Co2IrPd (P21/m)

This crystal was derived from Co2NiCu (P21/m; itself made from Cu by substitution) by replacing Cu by Pd, then replacing Ni by Ir.

PBEsol: plane-wave DFT, gave the structure
HSE06: hybrid DFT, at the PBEsol geometry
PET-OMat-S: machine-learned potential, relaxed for itself

Computing times, on virtual CPUs of a shared AMD EPYC server
Method | k-points | One run
PBEsol | 8×13×4 | 2.2 min on 1 CPU
r2SCAN | 8×13×4 | 67 s on 2 CPUs
HSE06 | 7×11×3 | 1.7 min on 8 CPUs
PET-OMat-S | n/a | under 1 s on 1 CPU
PBEsol+DMFT (w2dynamics) | 14×8×4 | not given
One run is the wall time to compute the 8-atom cell from scratch, at fixed geometry with those k-points, plus any analysis of its bands, orbitals and charges, which differs between methods. DMFT's k-points and times are for primitive cells, which can have fewer atoms, and one run covers its bands and all the iterations of its loop.

HSE06 tends to make a metal's bands too wide and its moments too large, so a GGA is often nearer to measurement. The density of states is a broadened average over interpolated bands, and can be 20% or more from the value at the Fermi level itself. Bulk Co2IrPd was computed with parallel spins. At its relaxed geometry under PBEsol, the lower of two antiparallel starts ends within 15 meV per magnetic atom, so the true order is left open.

The crystal is monoclinic (P21/m). Its primitive cell in POSCAR format:
Co2IrPd
1.0
4.5653 0 -0.0328
0 2.6327 0
-1.5592 0 8.4278
Co Ir Pd
4 2 2
Direct
0.5006 0.25 0.7411
0.2836 0.75 0.5059
0.7164 0.25 0.4941
0.4994 0.75 0.2589
0.7416 0.75 0.99
0.2584 0.25 0.01
0.001 0.25 0.2661
0.999 0.75 0.7339

Property | PBEsol | HSE06 | PET-OMat-S
Formation energy (eV/atom) | 0.110 | n/a | 0.088
Spin moment per atom (μB) | 1.01 | 1.26 | n/a
Volume per atom (Å³) | 12.64 | n/a | 13.15
Bulk modulus (GPa) | n/a | n/a | 201
Density of states at E_F (states/eV per atom) | 1.21 | 0.38 | n/a
Highest phonon at Γ (cm⁻¹) | 271 | n/a | 246

It has no band gap in PBEsol, and the states at the Fermi level are mainly Co d and Ir d. It has none in HSE06 either. Dynamical mean-field theory (PBEsol+DMFT in w2dynamics; U = 7.3 eV and J = 0.88 eV on Co d; U = 5.1 eV and J = 0.7 eV on Pd d) describes the paramagnet at 600 K. Such results depend on U and J. The paramagnet is a metal whose quasiparticles are damped, so its mass enhancement is rough. It has a mass enhancement of 2.4 and unscreened d moments of up to 1.1 μB.

At 0 K, PBEsol finds no imaginary vibration at the zone centre. In PBEsol it is unstable against its elements.